Relaxed structures: La3Co3Sb

Films of La3Co3Sb with (0001) faces were cut to different thicknesses. Each has the bulk's composition, and bare surfaces. Indices refer to the conventional cell of the ordered crystal (P63/m). The in-plane lattice was held at the bulk's, and all atoms relaxed.

The (0001) surface of La3Co3Sb (P63/m), 4.2 Å film, spin-polarized, relaxed in PBEsol:
14
Lattice="9.3596 0 0 -4.6798 8.1056 0 0 0 15.1206" pbc="T T F"
La 6.177 0.175 6.387
La 1.743 2.668 6.387
La 6.119 5.262 6.387
Co 1.195 0.666 6.566
Co 8.186 0.702 6.566
Co 4.659 6.738 6.566
Sb 0 5.404 7.1
Sb 4.68 2.702 8.02
Co 0.021 1.368 8.555
Co -3.506 7.404 8.555
Co 3.485 7.44 8.555
La -1.44 2.844 8.733
La 2.937 5.437 8.733
La -1.497 7.93 8.733

The (0001) surface of La3Co3Sb (P63/m), 4.2 Å film, spin-polarized, relaxed in r2SCAN:
14
Lattice="9.5707 0 0 -4.7853 8.2884 0 0 0 15.1206" pbc="T T F"
La 6.355 0.122 6.357
La 1.714 2.724 6.357
La 6.287 5.442 6.357
Co 8.348 0.619 6.561
Co 1.147 0.749 6.561
Co 4.861 6.92 6.561
Sb 0 5.526 7.217
Sb 4.785 2.763 7.904
Co -0.075 1.368 8.559
Co 3.638 7.539 8.559
Co -3.563 7.669 8.559
La -1.502 2.846 8.764
La 3.071 5.565 8.764
La -1.569 8.166 8.764

The (0001) surface of La3Co3Sb (P63/m), 6.4 Å film, spin-polarized, relaxed in PBEsol:
21
Lattice="9.3596 0 0 -4.6798 8.1056 0 0 0 17.2411" pbc="T T F"
Sb 0 5.404 6.428
La 6.262 0.309 6.456
La 1.817 2.528 6.456
La 5.961 5.268 6.456
Co 1.266 0.52 6.646
Co 8.276 0.837 6.646
Co 4.497 6.749 6.646
Co 0.19 1.414 8.621
Sb 4.68 2.702 8.621
La -1.257 3.211 8.621
La 2.528 5.411 8.621
Co -3.55 7.234 8.621
La -1.271 7.589 8.621
Co 3.361 7.563 8.621
Co 1.266 0.52 10.595
Co 8.276 0.837 10.595
Co 4.497 6.749 10.595
La 6.262 0.309 10.785
La 1.817 2.528 10.785
La 5.961 5.268 10.785
Sb 0 5.404 10.813

The (0001) surface of La3Co3Sb (P63/m), 8.5 Å film, spin-polarized, relaxed in PBEsol:
28
Lattice="9.3596 0 0 -4.6798 8.1056 0 0 0 19.3617" pbc="T T F"
La 6.25 0.302 6.425
La 1.816 2.542 6.425
La 5.973 5.262 6.425
Sb 0 5.404 6.488
Co 1.253 0.532 6.674
Co 8.272 0.82 6.674
Co 4.514 6.754 6.674
Sb 4.68 2.702 8.281
Co 0.226 1.389 8.668
La -1.203 3.138 8.657
La 2.563 5.495 8.657
Co -3.59 7.215 8.668
La -1.36 7.578 8.657
Co 3.364 7.607 8.668
Co 1.316 0.498 10.694
La 6.04 0.527 10.705
Co 8.27 0.89 10.694
La 2.116 2.611 10.705
La 5.883 4.967 10.705
Co 4.453 6.717 10.694
Sb 0 5.404 11.081
Co 0.166 1.351 12.688
Co -3.592 7.286 12.688
Co 3.426 7.574 12.688
Sb 4.68 2.702 12.874
La -1.293 2.844 12.936
La 2.864 5.564 12.936
La -1.571 7.804 12.936

The (0001) surface of La3Co3Sb (P63/m), 8.5 Å film, spin-polarized, relaxed in r2SCAN (doubtful):
28
Lattice="9.5707 0 0 -4.7853 8.2884 0 0 0 19.3617" pbc="T T F"
La 6.412 0.296 6.342
La 1.835 2.587 6.342
La 6.108 5.405 6.342
Sb 0 5.526 6.465
Co 1.207 0.637 6.699
Co 8.416 0.727 6.699
Co 4.734 6.925 6.699
Sb 4.785 2.763 8.202
Co 0.155 1.415 8.677
La -1.206 3.224 8.654
La 2.596 5.632 8.654
Co -3.638 7.447 8.677
La -1.391 7.721 8.654
Co 3.483 7.715 8.677
Co 1.302 0.573 10.685
La 6.176 0.568 10.708
Co 8.423 0.841 10.685
La 2.189 2.656 10.708
La 5.991 5.065 10.708
Co 4.631 6.874 10.685
Sb 0 5.526 11.159
Co 0.052 1.364 12.662
Co -3.63 7.562 12.662
Co 3.579 7.652 12.662
Sb 4.785 2.763 12.897
La -1.323 2.883 13.02
La 2.95 5.701 13.02
La -1.627 7.993 13.02

The (0001) surface of La3Co3Sb (P63/m), 10.6 Å film, spin-polarized, relaxed in PBEsol:
35
Lattice="9.3596 0 0 -4.6798 8.1056 0 0 0 21.4823" pbc="T T F"
La 6.328 0.341 6.511
La 1.811 2.455 6.511
La 5.901 5.31 6.511
Sb 0 5.404 6.486
Co 1.302 0.376 6.767
Co 8.383 0.939 6.767
Co 4.355 6.79 6.767
Sb 4.68 2.702 8.334
La -1.264 3.187 8.651
La 2.552 5.418 8.651
La -1.288 7.607 8.651
Co 0.49 1.302 8.775
Co -3.797 7.031 8.775
Co 3.307 7.879 8.775
Co 1.394 0.088 10.741
La 6.08 0.51 10.741
Co 8.587 1.163 10.741
La 2.081 2.585 10.741
La 5.878 5.011 10.741
Sb 0 5.404 10.741
Co 4.059 6.855 10.741
Co 0.49 1.302 12.707
Co -3.797 7.031 12.707
Co 3.307 7.879 12.707
La -1.264 3.187 12.831
La 2.552 5.418 12.831
La -1.288 7.607 12.831
Sb 4.68 2.702 13.149
Co 1.302 0.376 14.715
Co 8.383 0.939 14.715
Co 4.355 6.79 14.715
La 6.328 0.341 14.971
La 1.811 2.455 14.971
La 5.901 5.31 14.971
Sb 0 5.404 14.996

The (0001) surface of La3Co3Sb (P63/m), 10.6 Å film, spin-polarized, relaxed in r2SCAN (doubtful):
35
Lattice="9.5707 0 0 -4.7853 8.2884 0 0 0 21.4823" pbc="T T F"
La 6.499 0.314 6.307
La 1.808 2.504 6.307
Sb 0 5.526 6.323
La 6.05 5.471 6.307
Co 1.35 0.208 6.668
Co 8.715 1.065 6.668
Co 4.291 7.015 6.668
Sb 4.785 2.763 8.155
La -1.288 3.316 8.51
La 2.558 5.515 8.51
La -1.27 7.746 8.51
Co 8.165 0.068 8.763
Co 0.762 1.184 8.763
Co 5.43 7.037 8.763
La 6.129 0.559 10.741
Co -0.553 1.247 10.741
La 2.205 2.701 10.741
La 6.022 5.028 10.741
Sb 0 5.526 10.741
Co 3.982 7.186 10.741
Co -3.429 8.144 10.741
Co 8.165 0.068 12.72
Co 0.762 1.184 12.72
Co 5.43 7.037 12.72
La -1.288 3.316 12.973
La 2.558 5.515 12.973
La -1.27 7.746 12.973
Sb 4.785 2.763 13.327
Co 1.35 0.208 14.815
Co 8.715 1.065 14.815
Co 4.291 7.015 14.815
La 6.499 0.314 15.175
La 1.808 2.504 15.175
Sb 0 5.526 15.159
La 6.05 5.471 15.175
